Hexagonal CdNi2Si from first principles

This crystal was built from CaNi2Si (P63/mmc) by replacing Ca by Cd.

Method
We optimised the atoms and lattice with plane-wave PBEsol in VASP, keeping the symmetry. For comparison we relaxed it with the machine-learned potential SevenNet-l3i5.

Computing times, on virtual CPUs of a shared server
Method | k-points | One run
PBEsol (VASP) | 11×11×4 | 2 min on 1 CPU
revTPSS (VASP) | 11×11×4 | 8.6 min on 2 CPUs
SevenNet-l3i5 | n/a | under 1 s on 1 CPU
One run is the wall time to compute the 8-atom cell from scratch, at fixed geometry with those k-points, plus any analysis of its bands, orbitals and charges, which differs between methods.

The density of states is a broadened average over interpolated bands, and can be 20% or more from the value at the Fermi level itself. The properties listed below are for a state with no moment on Ni.

Structure
data_CdNi2Si
_symmetry_space_group_name_H-M 'P63/mmc'
_symmetry_Int_Tables_number 194
_cell_length_a 3.865
_cell_length_b 3.865
_cell_length_c 8.429
_cell_angle_alpha 90
_cell_angle_beta 90
_cell_angle_gamma 120
loop_
_atom_site_label
_atom_site_fract_x
_atom_site_fract_y
_atom_site_fract_z
Si1 0 0 0
Cd1 0.3333 0.6667 0.25
Ni1 0.6667 0.3333 0.0701

Properties
Property | Method and value
Formation energy (eV/atom) | PBEsol gives −0.301, SevenNet-l3i5 gives −0.293
Volume per atom (Å³) | PBEsol gives 13.63, SevenNet-l3i5 gives 14.00
Bulk modulus (GPa) | SevenNet-l3i5 gives 114
Density of states at E_F (states/eV per atom) | PBEsol gives 0.48

It has no band gap in PBEsol.

Stability
At 0 K, SevenNet-l3i5 finds no imaginary vibration in a supercell of 32 atoms.